Relaxed structures: Rb3CoH6

Films of Rb3CoH6 with (110) faces were cut to different thicknesses. Each has the bulk's composition, and bare surfaces. Indices refer to the conventional cell of the ordered crystal (Fm-3m). The in-plane lattice was held at the bulk's, and all atoms relaxed.

Rb3CoH6 (Fm-3m), relaxed in r2SCAN+rVV10:
{"group": "Fm-3m", "cell": {"a": 8.427}, "sites": [["Co", "4b", 0, 0, 0.5], ["H", "24e", 0, 0, 0.3155], ["Rb", "4a", 0, 0, 0], ["Rb", "8c", 0.25, 0.25, 0.25]]}

The (110) surface of Rb3CoH6 (Fm-3m), 6.0 Å film, relaxed in HSE06:
20
Lattice="6.0366 0 0 0 8.537 0 0 0 18.1689" pbc="T T F"
H 1.974 0 6.857
H 4.063 0 6.857
Rb 3.018 4.269 7.133
Rb 0 1.8 7.707
Rb 0 6.737 7.707
H 3.018 1.576 7.887
H 3.018 6.961 7.887
Co 3.018 0 7.977
H 1.866 0 9.117
H 4.171 0 9.117
H 1.152 4.269 9.052
H 4.884 4.269 9.052
Co 0 4.269 10.192
H 0 2.693 10.282
H 0 5.844 10.282
Rb 3.018 2.468 10.462
Rb 3.018 6.069 10.462
Rb 0 0 11.036
H 1.045 4.269 11.311
H 4.992 4.269 11.311

The (110) surface of Rb3CoH6 (Fm-3m), 6.0 Å film, relaxed in PBEsol:
20
Lattice="5.9526 0 0 0 8.4182 0 0 0 18.1689" pbc="T T F"
H 1.977 0 6.866
H 3.976 0 6.866
Rb 2.976 4.209 7.178
Rb 0 1.785 7.699
Rb 0 6.633 7.699
H 2.976 1.555 7.899
H 2.976 6.864 7.899
Co 2.976 0 8.011
H 1.808 0 9.094
H 4.144 0 9.094
H 1.168 4.209 9.075
H 4.785 4.209 9.075
Co 0 4.209 10.158
H 0 2.654 10.269
H 0 5.764 10.269
Rb 2.976 2.424 10.469
Rb 2.976 5.994 10.469
Rb 0 0 10.991
H 0.999 4.209 11.303
H 4.953 4.209 11.303

The (110) surface of Rb3CoH6 (Fm-3m), 6.0 Å film, relaxed in r2SCAN:
20
Lattice="6.0083 0 0 0 8.4971 0 0 0 18.1689" pbc="T T F"
H 1.97 0 6.847
H 4.039 0 6.847
Rb 3.004 4.249 7.148
Rb 0 1.801 7.694
Rb 0 6.696 7.694
H 3.004 1.566 7.888
H 3.004 6.931 7.888
Co 3.004 0 7.971
H 1.851 0 9.09
H 4.157 0 9.09
H 1.153 4.249 9.079
H 4.855 4.249 9.079
Co 0 4.249 10.197
H 0 2.682 10.281
H 0 5.815 10.281
Rb 3.004 2.447 10.475
Rb 3.004 6.05 10.475
Rb 0 0 11.021
H 1.034 4.249 11.322
H 4.974 4.249 11.322

The (110) surface of Rb3CoH6 (Fm-3m), 6.0 Å film, relaxed in r2SCAN+rVV10:
20
Lattice="5.9591 0 0 0 8.4275 0 0 0 18.1689" pbc="T T F"
H 1.948 0 6.839
H 4.011 0 6.839
Rb 2.98 4.214 7.146
Rb 0 1.796 7.697
Rb 0 6.632 7.697
H 2.98 1.565 7.887
H 2.98 6.863 7.887
Co 2.98 0 7.966
H 1.828 0 9.083
H 4.131 0 9.083
H 1.152 4.214 9.085
H 4.807 4.214 9.085
Co 0 4.214 10.203
H 0 2.649 10.282
H 0 5.778 10.282
Rb 2.98 2.418 10.472
Rb 2.98 6.01 10.472
Rb 0 0 11.023
H 1.032 4.214 11.329
H 4.928 4.214 11.329

The (110) surface of Rb3CoH6 (Fm-3m), 8.9 Å film, relaxed in HSE06:
30
Lattice="6.0366 0 0 0 8.537 0 0 0 21.1452" pbc="T T F"
H 1.952 0 6.543
H 4.085 0 6.543
Rb 0 1.801 7.497
Rb 3.018 4.269 7.521
Rb 0 6.736 7.497
H 3.018 1.581 7.633
H 3.018 6.956 7.633
Co 3.018 0 7.659
H 1.878 0 8.758
H 4.159 0 8.758
H 1.107 4.269 9.444
H 4.929 4.269 9.444
Rb 0 0 10.573
Rb 3.018 2.11 10.573
H 0 2.704 10.573
Co 0 4.269 10.573
H 0 5.833 10.573
Rb 3.018 6.427 10.573
H 1.107 4.269 11.701
H 4.929 4.269 11.701
H 1.878 0 12.388
H 4.159 0 12.388
Co 3.018 0 13.486
H 3.018 1.581 13.512
H 3.018 6.956 13.512
Rb 0 1.801 13.648
Rb 3.018 4.269 13.625
Rb 0 6.736 13.648
H 1.952 0 14.603
H 4.085 0 14.603

The (110) surface of Rb3CoH6 (Fm-3m), 8.9 Å film, relaxed in PBEsol:
30
Lattice="5.9526 0 0 0 8.4182 0 0 0 21.1452" pbc="T T F"
H 1.949 0 6.565
H 4.004 0 6.565
Rb 0 1.791 7.525
Rb 0 6.627 7.525
Rb 2.976 4.209 7.593
Co 2.976 0 7.7
H 2.976 1.559 7.656
H 2.976 6.86 7.656
H 1.842 0 8.779
H 4.111 0 8.779
H 1.1 4.209 9.468
H 4.852 4.209 9.468
Rb 0 0 10.573
Rb 2.976 2.071 10.573
H 0 2.66 10.573
Co 0 4.209 10.573
H 0 5.758 10.573
Rb 2.976 6.347 10.573
H 1.1 4.209 11.677
H 4.852 4.209 11.677
H 1.842 0 12.366
H 4.111 0 12.366
Co 2.976 0 13.445
H 2.976 1.559 13.489
H 2.976 6.86 13.489
Rb 0 1.791 13.62
Rb 2.976 4.209 13.552
Rb 0 6.627 13.62
H 1.949 0 14.58
H 4.004 0 14.58

The (110) surface of Rb3CoH6 (Fm-3m), 8.9 Å film, relaxed in r2SCAN:
30
Lattice="6.0083 0 0 0 8.4971 0 0 0 21.1452" pbc="T T F"
H 1.945 0 6.558
H 4.063 0 6.558
Rb 0 1.812 7.528
Rb 3.004 4.249 7.522
Rb 0 6.686 7.528
Co 3.004 0 7.675
H 3.004 1.569 7.651
H 3.004 6.928 7.651
H 1.873 0 8.767
H 4.135 0 8.767
H 1.104 4.249 9.455
H 4.904 4.249 9.455
Rb 0 0 10.573
Rb 3.004 2.104 10.573
H 0 2.693 10.573
Co 0 4.249 10.573
H 0 5.805 10.573
Rb 3.004 6.393 10.573
H 1.104 4.249 11.69
H 4.904 4.249 11.69
H 1.873 0 12.378
H 4.135 0 12.378
Co 3.004 0 13.47
H 3.004 1.569 13.494
H 3.004 6.928 13.494
Rb 0 1.812 13.618
Rb 3.004 4.249 13.623
Rb 0 6.686 13.618
H 1.945 0 14.588
H 4.063 0 14.588

The (110) surface of Rb3CoH6 (Fm-3m), 8.9 Å film, relaxed in r2SCAN+rVV10:
30
Lattice="5.9591 0 0 0 8.4275 0 0 0 21.1452" pbc="T T F"
H 1.922 0 6.573
H 4.037 0 6.573
Rb 2.98 4.214 7.511
Rb 0 1.812 7.559
Rb 0 6.615 7.559
Co 2.98 0 7.69
H 2.98 1.566 7.673
H 2.98 6.861 7.673
H 1.853 0 8.781
H 4.107 0 8.781
H 1.103 4.214 9.455
H 4.856 4.214 9.455
Rb 0 0 10.573
Rb 2.98 2.094 10.573
H 0 2.661 10.573
Co 0 4.214 10.573
H 0 5.767 10.573
Rb 2.98 6.333 10.573
H 1.103 4.214 11.691
H 4.856 4.214 11.691
H 1.853 0 12.364
H 4.107 0 12.364
Co 2.98 0 13.455
H 2.98 1.566 13.472
H 2.98 6.861 13.472
Rb 0 1.812 13.586
Rb 2.98 4.214 13.634
Rb 0 6.615 13.586
H 1.922 0 14.573
H 4.037 0 14.573

The (110) surface of Rb3CoH6 (Fm-3m), 11.9 Å film, relaxed in HSE06:
40
Lattice="6.0366 0 0 0 8.537 0 0 0 24.1215" pbc="T T F"
H 1.963 0 6.614
H 4.074 0 6.614
Rb 3.018 4.269 7.245
Rb 0 1.8 7.57
Rb 0 6.737 7.57
Co 3.018 0 7.731
H 3.018 1.579 7.682
H 3.018 6.958 7.682
H 1.865 0 8.845
H 4.172 0 8.845
H 1.119 4.269 9.168
H 4.917 4.269 9.168
H 0 2.7 10.325
Co 0 4.269 10.295
H 0 5.837 10.325
Rb 3.018 2.15 10.44
Rb 3.018 6.387 10.44
Rb 0 0 10.809
H 1.094 4.269 11.407
H 4.942 4.269 11.407
H 1.924 0 12.715
H 4.112 0 12.715
Rb 3.018 4.269 13.313
Rb 0 2.118 13.681
Rb 0 6.419 13.681
Co 3.018 0 13.826
H 3.018 1.568 13.796
H 3.018 6.969 13.796
H 1.899 0 14.953
H 4.138 0 14.953
H 1.153 4.269 15.277
H 4.883 4.269 15.277
H 0 2.689 16.44
Co 0 4.269 16.391
H 0 5.848 16.44
Rb 3.018 2.468 16.551
Rb 3.018 6.069 16.551
Rb 0 0 16.876
H 1.055 4.269 17.508
H 4.981 4.269 17.508

The (110) surface of Rb3CoH6 (Fm-3m), 11.9 Å film, relaxed in PBEsol:
40
Lattice="5.9526 0 0 0 8.4182 0 0 0 24.1215" pbc="T T F"
H 1.957 0 6.671
H 3.995 0 6.671
Rb 2.976 4.209 7.364
Rb 0 1.789 7.621
Rb 0 6.63 7.621
H 2.976 1.557 7.74
H 2.976 6.861 7.74
Co 2.976 0 7.806
H 1.826 0 8.89
H 4.127 0 8.89
H 1.119 4.209 9.242
H 4.834 4.209 9.242
Co 0 4.209 10.338
H 0 2.657 10.368
H 0 5.761 10.368
Rb 2.976 2.108 10.498
Rb 2.976 6.311 10.498
Rb 0 0 10.813
H 1.073 4.209 11.446
H 4.879 4.209 11.446
H 1.903 0 12.675
H 4.05 0 12.675
Rb 2.976 4.209 13.308
Rb 0 2.102 13.623
Rb 0 6.317 13.623
Co 2.976 0 13.784
H 2.976 1.552 13.753
H 2.976 6.866 13.753
H 1.858 0 14.88
H 4.095 0 14.88
H 1.151 4.209 15.231
H 4.802 4.209 15.231
Co 0 4.209 16.315
H 0 2.652 16.381
H 0 5.767 16.381
Rb 2.976 2.42 16.501
Rb 2.976 5.998 16.501
Rb 0 0 16.758
H 1.019 4.209 17.451
H 4.934 4.209 17.451

The (110) surface of Rb3CoH6 (Fm-3m), 11.9 Å film, relaxed in r2SCAN:
40
Lattice="6.0083 0 0 0 8.4971 0 0 0 24.1215" pbc="T T F"
H 1.956 0 6.638
H 4.053 0 6.638
Rb 3.004 4.249 7.299
Rb 0 1.807 7.591
Rb 0 6.69 7.591
H 3.004 1.568 7.716
H 3.004 6.929 7.716
Co 3.004 0 7.757
H 1.858 0 8.858
H 4.15 0 8.858
H 1.117 4.249 9.222
H 4.891 4.249 9.222
Co 0 4.249 10.335
H 0 2.689 10.363
H 0 5.808 10.363
Rb 3.004 2.129 10.494
Rb 3.004 6.368 10.494
Rb 0 0 10.796
H 1.085 4.249 11.442
H 4.924 4.249 11.442
H 1.919 0 12.679
H 4.089 0 12.679
Rb 3.004 4.249 13.326
Rb 0 2.12 13.628
Rb 0 6.377 13.628
Co 3.004 0 13.787
H 3.004 1.559 13.758
H 3.004 6.938 13.758
H 1.887 0 14.9
H 4.121 0 14.9
H 1.146 4.249 15.264
H 4.863 4.249 15.264
H 0 2.68 16.406
Co 0 4.249 16.365
H 0 5.817 16.406
Rb 3.004 2.442 16.531
Rb 3.004 6.055 16.531
Rb 0 0 16.822
H 1.048 4.249 17.484
H 4.96 4.249 17.484

The (110) surface of Rb3CoH6 (Fm-3m), 11.9 Å film, relaxed in r2SCAN+rVV10:
40
Lattice="5.9591 0 0 0 8.4275 0 0 0 24.1215" pbc="T T F"
H 1.932 0 6.663
H 4.027 0 6.663
Rb 2.98 4.214 7.316
Rb 0 1.805 7.625
Rb 0 6.623 7.625
H 2.98 1.566 7.747
H 2.98 6.862 7.747
Co 2.98 0 7.783
H 1.837 0 8.883
H 4.122 0 8.883
H 1.118 4.214 9.247
H 4.841 4.214 9.247
H 0 2.657 10.384
Co 0 4.214 10.357
H 0 5.771 10.384
Rb 2.98 2.109 10.518
Rb 2.98 6.318 10.518
Rb 0 0 10.802
H 1.08 4.214 11.465
H 4.879 4.214 11.465
H 1.899 0 12.657
H 4.06 0 12.657
Rb 2.98 4.214 13.32
Rb 0 2.105 13.603
Rb 0 6.323 13.603
H 2.98 1.557 13.737
H 2.98 6.871 13.737
Co 2.98 0 13.764
H 1.861 0 14.874
H 4.098 0 14.874
H 1.142 4.214 15.239
H 4.817 4.214 15.239
Co 0 4.214 16.339
H 0 2.648 16.375
H 0 5.779 16.375
Rb 2.98 2.409 16.496
Rb 2.98 6.018 16.496
Rb 0 0 16.806
H 1.047 4.214 17.459
H 4.912 4.214 17.459
